Relaxed structures: KI

In KI, a fraction x of the I atoms was replaced by H. Every composition used one cell of 8 atoms with 4 of these sites, and the atoms and the lattice relaxed.

KI (Fm-3m), relaxed in rSCAN (VASP):
{"group": "Fm-3m", "cell": {"a": 7.097}, "sites": [["I", "4b", 0, 0, 0.5], ["K", "4a", 0, 0, 0]]}

KI (Fm-3m), relaxed in AM05 (SIESTA):
{"group": "Fm-3m", "cell": {"a": 7.13}, "sites": [["I", "4b", 0, 0, 0.5], ["K", "4a", 0, 0, 0]]}

K4HI3 (Pm-3m), unstable to distortion according to a learned potential, relaxed in LDA (Quantum ESPRESSO):
{"group": "Pm-3m", "cell": {"a": 6.685}, "sites": [["H", "1b", 0.5, 0.5, 0.5], ["I", "3d", 0, 0, 0.5], ["K", "1a", 0, 0, 0], ["K", "3c", 0, 0.5, 0.5]]}

K4HI3 (Pm-3m), unstable to distortion according to a learned potential, relaxed in AM05 (SIESTA):
{"group": "Pm-3m", "cell": {"a": 6.974}, "sites": [["H", "1b", 0.5, 0.5, 0.5], ["I", "3d", 0, 0, 0.5], ["K", "1a", 0, 0, 0], ["K", "3c", 0, 0.5, 0.5]]}

K2HI (P4/mmm), relaxed in PBEsol (VASP):
{"group": "P4/mmm", "cell": {"a": 4.708, "c": 6.667}, "sites": [["H", "1b", 0, 0, 0.5], ["I", "1c", 0.5, 0.5, 0], ["K", "1a", 0, 0, 0], ["K", "1d", 0.5, 0.5, 0.5]]}

K2HI (P4/mmm), relaxed in LDA (Quantum ESPRESSO):
{"group": "P4/mmm", "cell": {"a": 4.592, "c": 6.502}, "sites": [["H", "1b", 0, 0, 0.5], ["I", "1c", 0.5, 0.5, 0], ["K", "1a", 0, 0, 0], ["K", "1d", 0.5, 0.5, 0.5]]}

K2HI (P4/mmm), relaxed in AM05 (SIESTA):
{"group": "P4/mmm", "cell": {"a": 4.779, "c": 6.772}, "sites": [["H", "1b", 0, 0, 0.5], ["I", "1c", 0.5, 0.5, 0], ["K", "1a", 0, 0, 0], ["K", "1d", 0.5, 0.5, 0.5]]}

K4H3I (Pm-3m), unstable to distortion according to a learned potential, relaxed in LDA (Quantum ESPRESSO):
{"group": "Pm-3m", "cell": {"a": 6.191}, "sites": [["H", "3c", 0, 0.5, 0.5], ["I", "1a", 0, 0, 0], ["K", "1b", 0.5, 0.5, 0.5], ["K", "3d", 0, 0, 0.5]]}

K4H3I (Pm-3m), unstable to distortion according to a learned potential, relaxed in AM05 (SIESTA):
{"group": "Pm-3m", "cell": {"a": 6.427}, "sites": [["H", "3c", 0, 0.5, 0.5], ["I", "1a", 0, 0, 0], ["K", "1b", 0.5, 0.5, 0.5], ["K", "3d", 0, 0, 0.5]]}

KH (Fm-3m), relaxed in LDA (Quantum ESPRESSO):
{"group": "Fm-3m", "cell": {"a": 5.465}, "sites": [["H", "4b", 0, 0, 0.5], ["K", "4a", 0, 0, 0]]}

KH (Fm-3m), relaxed in rSCAN (VASP):
{"group": "Fm-3m", "cell": {"a": 5.642}, "sites": [["H", "4b", 0, 0, 0.5], ["K", "4a", 0, 0, 0]]}

KH (Fm-3m), relaxed in AM05 (SIESTA):
{"group": "Fm-3m", "cell": {"a": 5.697}, "sites": [["H", "4b", 0, 0, 0.5], ["K", "4a", 0, 0, 0]]}
